Orthorhombic Ge3HfSn2S9 from first principles

Ge3HfSn2S9 was built from Pb3HfTi2O9 (Cmmm; itself made from PbTiO3 by substitution) by replacing O by S, then replacing Ti by Sn, then replacing Pb by Ge.

We optimised the atoms and lattice with plane-wave r2SCAN in VASP, keeping the symmetry. For comparison we relaxed it with PBEsol (VASP) and the machine-learned potential PET-OMat-S.

Computing times, on virtual CPUs of a shared server
Method | k-points | One run
r2SCAN (VASP) | 5×5×6 | not given
r2SCAN (GPAW) | 5×5×6 | 25 min on 8 CPUs
PET-OMat-S | n/a | under 1 s on 1 CPU
One run is the wall time to compute the 15-atom cell from scratch, at fixed geometry with those k-points, plus any analysis of its bands, orbitals and charges, which differs between methods.

A machine-learned potential finds that this structure, once disturbed, distorts and gains at least 288 meV per atom. The density of states is a broadened average over interpolated bands, and can be 20% or more from the value at the Fermi level itself. The orbitals' densities at the program's own Fermi level add up to more than the r2SCAN density of states. Two such values in three are over 10% too low, and some by half. The formation energy's elemental references include the S8 molecule.

The crystal is orthorhombic (Cmmm). Its primitive cell in extended XYZ format, in Å:
15
Lattice="3.4735 -11.2984 0 3.4735 11.2984 0 0 0 4.8122" pbc="T T T"
S 1.572 1.628 2.406
S 5.375 1.628 2.406
S 3.474 -7.306 0
S 1.737 -5.649 2.406
S 1.737 5.649 2.406
S 3.474 7.306 0
S 5.375 -1.628 2.406
S 1.572 -1.628 2.406
S 3.474 0 0
Sn 3.474 -7.805 2.406
Sn 3.474 7.805 2.406
Hf 3.474 0 2.406
Ge 0 0 0
Ge 3.474 5.012 0
Ge 3.474 -5.012 0

At 0 K, PET-OMat-S finds it unstable, with imaginary vibration at the zone centre (down to 215i cm⁻¹).

Property | r2SCAN | PBEsol | PET-OMat-S
Formation energy (eV/atom) | −0.163 | −0.146 | −0.141
Volume per atom (Å³) | 25.18 | 24.80 | 25.97
Density of states within 0.4 eV of E_F (states/eV per atom) | 0.28 | 0.36 | n/a

It has no band gap in r2SCAN, and the states at the Fermi level are mainly S p.